Relaxed structures: AgFeO2

In AgFeO2, every Fe atom was replaced by Al, Ni, Ga or In. Each began in the structure of AgFeO2, and the atoms and the lattice relaxed within its symmetry.

AgAlO2 (P63/mmc), relaxed in PBE:
{"group": "P6_3/mmc", "cell": {"a": 2.917, "c": 12.353}, "sites": [["Ag", "2c", "1/3", "2/3", 0.25], ["Al", "2a", 0, 0, 0], ["O", "4f", "1/3", "2/3", 0.0777]]}

AgNiO2 (Cmcm), spin-polarized, relaxed in PBE:
{"group": "Cmcm", "cell": {"a": 2.976, "b": 5.076, "c": 12.364}, "sites": [["Ag", "4c", 0, 0.3304, 0.25], ["Ni", "4a", 0, 0, 0], ["O", "8f", 0, 0.3311, 0.0787]]}

AgInO2 (Cmcm), held on the lattice of AgFeO2, relaxed in PBE:
{"group": "Cmcm", "cell": {"a": 3.01, "b": 5.388, "c": 12.477}, "sites": [["Ag", "4c", 0, 0.3314, 0.25], ["In", "4a", 0, 0, 0], ["O", "8f", 0, 0.3289, 0.0903]]}
